Computed properties of Rb3NbSe2Te2 (Fmm2)

This crystal was derived from K3NbSe2Te2 (Fmm2) by replacing K by Rb.

How was it computed?
HSE06: hybrid DFT (our DFT code), gave the structure
r2SCAN: meta-GGA DFT (our DFT code), relaxed for itself
r2SCAN+rVV10+SOC: meta-GGA DFT (our DFT code), relaxed for itself
PET-OMat-S: machine-learned potential, relaxed for itself

Computing times, on virtual CPUs of a shared AMD EPYC server
Method | k-points | One run
HSE06 (our DFT code) | 4×4×4 | 59 s on 4 CPUs
r2SCAN (our DFT code) | 4×4×4 | 84 s on 1 CPU
r2SCAN+rVV10+SOC (our DFT code) | 4×4×4 | 72 s on 2 CPUs
TM (VASP) | 4×4×4 | not given
HISS (our DFT code) | 3×3×3 | 69 s on 2 CPUs
PET-OMat-S | n/a | under 1 s on 1 CPU
PBEsol+DMFT (w2dynamics) | 6×6×6 | not given
One run is the wall time to compute the 8-atom cell from scratch, at fixed geometry with those k-points, plus any analysis of its bands, orbitals and charges, which differs between methods. Semilocal runs correct the energies, forces and stresses of HISS (our DFT code) for a coarse k-mesh, and a single run's time leaves them out. DMFT's k-points and times are for primitive cells, which can have fewer atoms, and one run covers its bands and all the iterations of its loop.

Where are the atoms?
{"space_group": "Fmm2 (No. 42)", "abc_angstrom": [11.125, 13.244, 8.942], "angles": [90, 90, 90], "sites": [["Rb", "4a", 0, 0, 0.9944], ["Rb", "8b", 0.25, 0.25, 0.0987], ["Se", "8d", 0.3274, 0, 0.1643], ["Nb", "4a", 0, 0, 0.5092], ["Te", "8c", 0, 0.1672, 0.3463]]}

What does the calculation predict?
Property | Method and value
Band gap (eV) | HSE06 gives 2.17, r2SCAN gives 1.71, r2SCAN+rVV10+SOC gives 1.56
Formation energy (eV/atom) | HSE06 gives −1.083, r2SCAN gives −1.166, r2SCAN+rVV10+SOC gives −1.137, PET-OMat-S gives −0.967
Volume per atom (Å³) | HSE06 gives 41.17, r2SCAN gives 40.52, r2SCAN+rVV10+SOC gives 38.85, PET-OMat-S gives 42.07
Harmonic-mean electron mass (m_e) | HSE06 gives 0.953, r2SCAN gives 1.025, r2SCAN+rVV10+SOC gives 0.993
Harmonic-mean hole mass (m_e) | HSE06 gives 0.97, r2SCAN gives 1.00, r2SCAN+rVV10+SOC gives 1.02

In HSE06 the gap is direct. PBEsol+D3(BJ) in our DFT code disagrees on the volume per atom, giving 35.39 Å³. Dynamical mean-field theory (PBEsol+DMFT in w2dynamics; U = 3 eV and J = 0.48 eV on Nb d; a static U of 3 eV on Se p and 2 eV on Te p) describes the paramagnet at 600 K. Such results depend on U and J, and a gap is typically 0.6 eV off. The paramagnet is an insulator, whose states are 1% Nb d just below the gap and 62% just above. It has a gap of about 1.6 eV and no large unscreened d moment.

What is known of its stability?
At 0 K, PET-OMat-S finds almost no stiffness against one strain.